Orthorhombic Er4Dy7Mn4Pb9 from first principles

The starting structure is that of Dy11Ni4In9 (Cmmm), with the Dy on one of its sites replaced by Er, Ni replaced by Mn, and In replaced by Pb.

VASP relaxed the atoms and the lattice in PBE, with PBE PAW potentials (Mn_pv, Dy_3, Er_3, Pb_d), a 520 eV cutoff, Gaussian smearing of 0.1 eV and 2×2×6 k-points along the computed cell's own vectors. The spins are collinear and spin–orbit coupling is left out, so no moment has an orbital part. An atom's moment is the part within a sphere round it, so the atoms' moments needn't add up to the cell's. In a test, such moments on V to Ni lay typically 0.2 to 0.4 μB from measured ordered moments. In a test, a search of spin orders like the one below ended with antiparallel spins for three in four known antiferromagnets, and with parallel ones for seven in eight ferromagnets.

Computing times, on virtual CPUs of a shared Intel Xeon server
Method | k-points | Work | Runs | Total CPU time
PBE (VASP) | 2×2×6 | 1 cell of 24 atoms, relaxed | 5 | 10 h
A total includes any relaxation, mostly from another method's geometry, and further runs for band edges, spin states, other properties or references, whose cells and meshes can differ.

The 4f electrons of Dy are frozen in the core, as in Dy³⁺, so no computed moment includes theirs. By Hund's rules the free ion has 10 μB, from spin and orbit together, and a crystal's field can lower that. The 4f electrons of Er are frozen in the core, as in Er³⁺, so no computed moment includes theirs. By Hund's rules the free ion has 9 μB, from spin and orbit together, and a crystal's field can lower that. The PBE formation energy is against the pure elements, each relaxed by the same method, and has no fitted corrections. In a test on known compounds, such values lay typically 0.05 eV per atom from measured enthalpies, and over 0.18 in one case of ten. It doesn't show whether the crystal is stable against other compounds.

The crystal is orthorhombic, Cmmm (No. 65), with a = 14.114 Å, b = 21.136 Å, c = 4.136 Å. These and the sites are of the conventional cell, and the computed one has 24 atoms.

Element | Site | Position | Spin moment in PBE, without the 4f electrons of Dy and Er (μB)
Mn | 8q | 0.3519, 0.0975, 1/2 | 3.12
Dy | 4i | 0, 0.1691, 0 | −0.12
Dy | 4i | 0, 0.3695, 0 | −0.19
Dy | 4g | 0.3030, 0, 0 | −0.19
Dy | 2a | 0, 0, 0 | −0.05
Er | 8p | 0.2476, 0.1668, 0 | −0.21
Pb | 8q | 0.1165, 0.2634, 1/2 | 0.00
Pb | 8q | 0.1416, 0.0775, 1/2 | 0.00
Pb | 2c | 0, 1/2, 1/2 | −0.01

Property | Method and value
Net spin moment of the 24-atom cell, without the 4f electrons of Dy and Er | PBE gives 10.68 μB
Formation energy | PBE gives −0.244 eV/atom
Volume | PBE gives 25.71 Å³ per atom

In PBE the state given has parallel spins, and no gap or one of under 0.1 eV. Its spins started with sizes of 4 μB on Mn. The crystal was first relaxed from a start with parallel spins, and two other patterns of signs were then tried at that geometry. The first state is the one given. The nearest other had antiparallel spins that cancel, and lay 43 meV per atom of Mn above it. An order that wasn't tried may lie lower. The relaxation kept the symmetry of the atoms and their starting spins. Any distortions of under 0.02 Å were then averaged out.